Relaxed structures: YLuAgO2

In YLuAgO2, every Ag atom was replaced by Cu, In, Hg or Bi. Each began in the structure of YLuAgO2, and the atoms and the lattice relaxed within its symmetry.

YLuAgO2 (I4mm), relaxed in optPBE-vdW (VASP):
{"group": "I4mm", "cell": {"a": 3.9, "c": 11.804}, "sites": [["Ag", "2a", 0, 0, 0.0028], ["Lu", "2a", 0, 0, 0.6594], ["O", "4b", 0, 0.5, 0.248], ["Y", "2a", 0, 0, 0.3418]]}

YLuCuO2 (I4mm), relaxed in PBEsol (our DFT code):
{"group": "I4mm", "cell": {"a": 3.795, "c": 11.494}, "sites": [["Cu", "2a", 0, 0, 0.0036], ["Lu", "2a", 0, 0, 0.6565], ["O", "4b", 0, 0.5, 0.2476], ["Y", "2a", 0, 0, 0.3448]]}

YLuCuO2 (I4mm), relaxed in optPBE-vdW (VASP):
{"group": "I4mm", "cell": {"a": 3.864, "c": 11.651}, "sites": [["Cu", "2a", 0, 0, 0.0028], ["Lu", "2a", 0, 0, 0.6569], ["O", "4b", 0, 0.5, 0.248], ["Y", "2a", 0, 0, 0.3443]]}

YLuCuO2 (I4mm), relaxed in HSE06 (our DFT code):
{"group": "I4mm", "cell": {"a": 3.844, "c": 11.689}, "sites": [["Cu", "2a", 0, 0, 0.0028], ["Lu", "2a", 0, 0, 0.6587], ["O", "4b", 0, 0.5, 0.2481], ["Y", "2a", 0, 0, 0.3423]]}

YLuInO2 (I4mm), relaxed in PBEsol (our DFT code):
{"group": "I4mm", "cell": {"a": 3.752, "c": 13.831}, "sites": [["In", "2a", 0, 0, 0.001], ["Lu", "2a", 0, 0, 0.6714], ["O", "4b", 0, 0.5, 0.2483], ["Y", "2a", 0, 0, 0.331]]}

YLuInO2 (I4mm), relaxed in optPBE-vdW (VASP):
{"group": "I4mm", "cell": {"a": 3.824, "c": 13.946}, "sites": [["In", "2a", 0, 0, 0.0005], ["Lu", "2a", 0, 0, 0.6714], ["O", "4b", 0, 0.5, 0.2486], ["Y", "2a", 0, 0, 0.3309]]}

YLuInO2 (I4mm), relaxed in HSE06 (our DFT code):
{"group": "I4mm", "cell": {"a": 3.766, "c": 14.402}, "sites": [["In", "2a", 0, 0, 0.0016], ["Lu", "2a", 0, 0, 0.6737], ["O", "4b", 0, 0.5, 0.2486], ["Y", "2a", 0, 0, 0.3274]]}

YLuHgO2 (I4mm), relaxed in PBEsol (our DFT code):
{"group": "I4mm", "cell": {"a": 3.889, "c": 11.567}, "sites": [["Hg", "2a", 0, 0, 0.9994], ["Lu", "2a", 0, 0, 0.662], ["O", "4b", 0, 0.5, 0.2478], ["Y", "2a", 0, 0, 0.343]]}

YLuHgO2 (I4mm), relaxed in optPBE-vdW (VASP):
{"group": "I4mm", "cell": {"a": 3.963, "c": 11.715}, "sites": [["Hg", "2a", 0, 0, 0.9989], ["Lu", "2a", 0, 0, 0.6625], ["O", "4b", 0, 0.5, 0.2481], ["Y", "2a", 0, 0, 0.3424]]}

YLuHgO2 (I4mm), relaxed in HSE06 (our DFT code):
{"group": "I4mm", "cell": {"a": 3.928, "c": 11.729}, "sites": [["Hg", "2a", 0, 0, 0.9989], ["Lu", "2a", 0, 0, 0.6632], ["O", "4b", 0, 0.5, 0.2483], ["Y", "2a", 0, 0, 0.3414]]}

YLuBiO2 (I4mm), relaxed in PBEsol (our DFT code):
{"group": "I4mm", "cell": {"a": 3.801, "c": 13.232}, "sites": [["Bi", "2a", 0, 0, 0.0023], ["Lu", "2a", 0, 0, 0.6688], ["O", "4b", 0, 0.5, 0.2481], ["Y", "2a", 0, 0, 0.3327]]}

YLuBiO2 (I4mm), relaxed in optPBE-vdW (VASP):
{"group": "I4mm", "cell": {"a": 3.862, "c": 13.423}, "sites": [["Bi", "2a", 0, 0, 0.002], ["Lu", "2a", 0, 0, 0.6689], ["O", "4b", 0, 0.5, 0.2483], ["Y", "2a", 0, 0, 0.3325]]}

YLuBiO2 (I4mm), relaxed in HSE06 (our DFT code):
{"group": "I4mm", "cell": {"a": 3.83, "c": 13.403}, "sites": [["Bi", "2a", 0, 0, 0.0019], ["Lu", "2a", 0, 0, 0.6699], ["O", "4b", 0, 0.5, 0.2485], ["Y", "2a", 0, 0, 0.3314]]}

YLuHgO2 (I4mm), held on the lattice of YLuAgO2, relaxed in r2SCAN (our DFT code):
{"group": "I4mm", "cell": {"a": 3.863, "c": 11.753}, "sites": [["Hg", "2a", 0, 0, 0.9999], ["Lu", "2a", 0, 0, 0.6612], ["O", "4b", 0, 0.5, 0.2476], ["Y", "2a", 0, 0, 0.3437]]}

YLuHgO2 (I4mm), held on the lattice of YLuAgO2, relaxed in PBEsol (our DFT code):
{"group": "I4mm", "cell": {"a": 3.833, "c": 11.648}, "sites": [["Hg", "2a", 0, 0, 0.9998], ["Lu", "2a", 0, 0, 0.6605], ["O", "4b", 0, 0.5, 0.2477], ["Y", "2a", 0, 0, 0.3442]]}

YLuHgO2 (I4mm), held on the lattice of YLuAgO2, relaxed in optPBE-vdW (VASP):
{"group": "I4mm", "cell": {"a": 3.901, "c": 11.801}, "sites": [["Hg", "2a", 0, 0, 0.9993], ["Lu", "2a", 0, 0, 0.6608], ["O", "4b", 0, 0.5, 0.2481], ["Y", "2a", 0, 0, 0.3437]]}

YLuHgO2 (I4mm), held on the lattice of YLuAgO2, relaxed in HSE06 (our DFT code):
{"group": "I4mm", "cell": {"a": 3.875, "c": 11.855}, "sites": [["Hg", "2a", 0, 0, 0.9987], ["Lu", "2a", 0, 0, 0.6624], ["O", "4b", 0, 0.5, 0.2482], ["Y", "2a", 0, 0, 0.3424]]}
